Crystal record: Mo5PtNi4 (P3m1)

Mo5PtNi4 was derived from Ru5PtNi4 (P3m1; itself made from Ru by substitution) by replacing Ru by Mo.

Method
Structure relaxed by r2SCAN in a DFT program. Relaxed separately: the hybrid HSE06 and PBEsol.

Computing times, on virtual CPUs of a shared AMD EPYC server
Method | k-points | One run
r2SCAN | 13×13×2 | 2.1 min on 1 CPU
PBEsol | 13×13×2 | 84 s on 1 CPU
r2SCAN (second run) | 13×13×2 | 73 s on 1 CPU
HSE06 | 12×12×2 | 85 s on 8 CPUs
One run is the wall time to compute the 10-atom cell from scratch, at fixed geometry with those k-points, plus any analysis of its bands, orbitals and charges, which differs between methods.

A machine-learned potential finds that this structure, once disturbed, distorts and gains at least 157 meV per atom. The properties listed below are for a state with no moment on Ni. HSE06 tends to make a metal's bands too wide and its moments too large, so a GGA is often nearer to measurement. The density of states is a broadened average over interpolated bands, and can be 20% or more from the value at the Fermi level itself.

Structure
{"space_group": "P3m1 (No. 156)", "abc_angstrom": [2.714, 2.714, 21.497], "angles": [90, 90, 120], "sites": [["Ni", "1b", 0.3333, 0.6667, 0.3584], ["Ni", "1a", 0, 0, 0.4473], ["Ni", "1b", 0.3333, 0.6667, 0.7512], ["Ni", "1a", 0, 0, 0.8401], ["Mo", "1a", 0, 0, 0.049], ["Mo", "1a", 0, 0, 0.2644], ["Mo", "1b", 0.3333, 0.6667, 0.5417], ["Mo", "1a", 0, 0, 0.6568], ["Mo", "1b", 0.3333, 0.6667, 0.9346], ["Pt", "1b", 0.3333, 0.6667, 0.1565]]}

Stability
At 0 K, the machine-learned potential MACE-MPA-0 finds it unstable, with imaginary vibration at the zone centre (down to 26i cm⁻¹). In r2SCAN it is unstable against its elements.

Properties
Formation energy (eV/atom): r2SCAN gives 0.183, HSE06 gives 0.277, PBEsol gives 0.121
Volume per atom (Å³): r2SCAN gives 13.72, HSE06 gives 13.58, PBEsol gives 13.51
Density of states at E_F (states/eV per atom): r2SCAN gives 0.93, HSE06 gives 0.70, PBEsol gives 0.95

It has no band gap in r2SCAN, and the states at the Fermi level are mainly Mo d and Ni d. It has none in HSE06 either.